MgPdPtGe2 (I-4m2)

MgPdPtGe2 was built from CaPdPtGe2 (I-4m2) by replacing Ca by Mg.

Method
r2SCAN: meta-GGA DFT (our DFT code), gave the structure
HSE06: hybrid DFT (our DFT code), relaxed for itself
PBEsol: plane-wave DFT (our DFT code), relaxed for itself
MACE-MPA-0: machine-learned potential, relaxed for itself

Computing times, on virtual CPUs of a shared Intel Xeon server
Method | k-points | One run
r2SCAN (our DFT code) | 8×8×8 | 2.5 min on 1 CPU
r2SCAN (VASP) | 8×8×8 | not given
PBEsol (our DFT code) | 8×8×8 | 77 s on 1 CPU
r2SCAN+SOC (our DFT code) | 8×8×8 | 3.3 min on 2 CPUs
HSE12 (our DFT code) | 7×7×7 | 3.6 min on 4 CPUs
HSE06 (our DFT code) | 7×7×7 | 2.6 min on 4 CPUs
MACE-MPA-0 | n/a | under 1 s on 1 CPU
PBEsol+DMFT (w2dynamics) | 10×10×10 | not given
One run is the wall time to compute the 5-atom cell from scratch, at fixed geometry with those k-points, plus any analysis of its bands, orbitals and charges, which differs between methods. DMFT's k-points and times are for primitive cells, which can have fewer atoms, and one run covers its bands and all the iterations of its loop.

A machine-learned potential finds that this structure, once disturbed, distorts and gains at least 74 meV per atom. HSE06 tends to make a metal's bands too wide and its moments too large, so a GGA is often nearer to measurement. The density of states is a broadened average over interpolated bands, and can be 20% or more from the value at the Fermi level itself.

Structure
{"space_group": "I-4m2 (No. 119)", "abc_angstrom": [4.292, 4.292, 9.734], "angles": [90, 90, 90], "sites": [["Mg", "2a", 0, 0, 0], ["Ge", "4e", 0, 0, 0.3779], ["Pd", "2c", 0, 0.5, 0.25], ["Pt", "2d", 0.5, 0, 0.25]]}

Stability
At 0 K, PBEsol finds it unstable against strain.

Properties
Formation energy (eV/atom): r2SCAN gives −0.385, HSE06 gives −0.488, PBEsol gives −0.413, MACE-MPA-0 gives −0.402
Volume per atom (Å³): r2SCAN gives 17.93, HSE06 gives 18.03, PBEsol gives 17.83, MACE-MPA-0 gives 18.37
Density of states at E_F (states/eV per atom): r2SCAN gives 0.39, HSE06 gives 0.33, PBEsol gives 0.40
Highest phonon at Γ (cm⁻¹): HSE06 gives 296, PBEsol gives 293, MACE-MPA-0 gives 262

It has no band gap in r2SCAN. It has none in HSE12 or HSE06 either. Dynamical mean-field theory (PBEsol+DMFT in w2dynamics; U = 5.1 eV and J = 0.7 eV on Pd d) describes the paramagnet at 600 K. Such results depend on U and J. The paramagnet is a Fermi liquid. It has a mass enhancement of 1.0 and no large unscreened d moment.